Trigonal NbSn3S8 from first principles

NbSn3S8 was derived from SnS2 (P-3m1) by replacing 25% of the Sn by Nb in an ordered pattern.

PBE+D3(BJ): plane-wave DFT (VASP), gave the structure

Computing times, on virtual CPUs of a shared server
Method | k-points | One run
PBE+D3(BJ) (VASP) | 6×6×6 | 3 min on 2 CPUs
r2SCAN+rVV10 (VASP) | 6×6×6 | 4.1 min on 4 CPUs
One run is the wall time to compute the 12-atom cell from scratch, at fixed geometry with those k-points, plus any analysis of its bands, orbitals and charges, which differs between methods.

The density of states is a broadened average over interpolated bands, and can be 20% or more from the value at the Fermi level itself. The orbitals' densities at the program's own Fermi level add up to more than the PBE+D3(BJ) density of states. Two such values in three are over 10% too low, and some by half. The formation energy's elemental references include the S8 molecule.

The crystal is trigonal (P-3m1). Its primitive cell in fractional coordinates:
a, b, c = 5.683, 7.313, 7.313 Å; α, β, γ = 120°, 90°, 90°
S 0.2544 0.1596 0.3193
S 0.2544 0.1596 0.8404
S 0.2608 0.6667 0.3333
S 0.2544 0.6807 0.8404
S 0.7456 0.3193 0.1596
S 0.7392 0.3333 0.6667
S 0.7456 0.8404 0.1596
S 0.7456 0.8404 0.6807
Nb 0 0 0
Sn 0 0 0.5
Sn 0 0.5 0
Sn 0 0.5 0.5

Formation energy (eV/atom): PBE+D3(BJ) gives −0.611
Volume per atom (Å³): PBE+D3(BJ) gives 21.93
Density of states within 0.4 eV of E_F (states/eV per atom): PBE+D3(BJ) gives 0.28

It has no band gap in PBE+D3(BJ), and the states at the Fermi level are mainly Nb d and S p.

At 0 K, local-orbital vdW-DF-C09 in the program SIESTA finds it unstable, with imaginary vibration at the zone centre (down to 72i cm⁻¹).